Trigonal K4Zr3V2O12 from first principles

The starting structure is that of K4Zr5O12 (P-3m1), with the Zr on one of its sites replaced by V.

Method
VASP relaxed the atoms and the lattice in PBE+U, with PBE PAW potentials (O, K_sv, V_pv, Zr_sv), a 520 eV cutoff, Gaussian smearing of 0.05 eV, U = 3.25 eV on V d and 5×5×2 k-points along the computed cell's own vectors. r2SCAN was run once at that geometry, with no U, from the same starting spins. The spins are collinear and spin–orbit coupling is left out, so no moment has an orbital part. An atom's moment is the part within a sphere round it, so the atoms' moments needn't add up to the cell's. In a test, such moments on V to Ni lay typically 0.2 to 0.4 μB from measured ordered moments. In a test, a search of spin orders like the one below ended with antiparallel spins for three in four known antiferromagnets, and with parallel ones for seven in eight ferromagnets.

Computing times, on virtual CPUs of a shared Intel Xeon server
Method | k-points | Work | Runs | Total CPU time
PBE+U (VASP) | 5×5×2 | 1 cell of 21 atoms, relaxed | 4 | 38 min
r2SCAN (VASP) | 5×5×2 | 1 cell of 21 atoms, fixed geometry | 1 | 37 min
A total includes any relaxation, mostly from another method's geometry, and further runs for band edges, spin states, other properties or references, whose cells and meshes can differ.

A machine-learned potential finds that the relaxed structure, once disturbed, distorts and gains about 80 meV per atom or more. The PBE+U formation energy is against the pure elements, each relaxed by the same method but with no U on V. It includes the fitted corrections of Wang et al. (2021) that the Materials Project uses: −0.687 eV for each O and −1.700 eV for each V. In a test on known compounds, such values lay typically 0.05 eV per atom from measured enthalpies, and over 0.18 in one case of ten. It doesn't show whether the crystal is stable against other compounds.

Structure
The crystal is trigonal, P-3m1 (No. 164), with a = 5.717 Å, c = 10.472 Å. These and the sites are of the conventional cell, and the computed one has 21 atoms.

Element | Site | Position | Spin moment in PBE+U (μB) | Spin moment in r2SCAN (μB)
O | 6i | 0.0134, 0.5067, 0.3870 | −0.06 | −0.06
O | 6i | 0.1648, 0.3295, 0.1246 | 0.00 | 0.00
K | 2d | 2/3, 1/3, 0.1174 | 0.00 | 0.00
K | 2c | 0, 0, 0.3327 | 0.00 | 0.00
V | 2d | 2/3, 1/3, 0.4887 | 1.14 | 1.13
Zr | 2d | 1/3, 2/3, 0.2227 | 0.00 | 0.00
Zr | 1a | 0, 0, 0 | 0.00 | 0.00

Results
Net spin moment of the 21-atom cell: PBE+U gives 2.00 μB, r2SCAN gives 1.99 μB
Formation energy: PBE+U gives −2.897 eV/atom
Volume: PBE+U gives 14.12 Å³ per atom

In PBE+U the state given has parallel spins, and a gap at the computed k-points. Its spins started with sizes of 3 μB on V. The crystal was first relaxed from a start with parallel spins, and one other pattern of signs was then tried at that geometry. The first state is the one given. The other had antiparallel spins that cancel, and lay 42 meV per atom of V above it. An order that wasn't tried may lie lower. The relaxation kept the symmetry of the atoms and their starting spins. Any distortions of under 0.02 Å were then averaged out.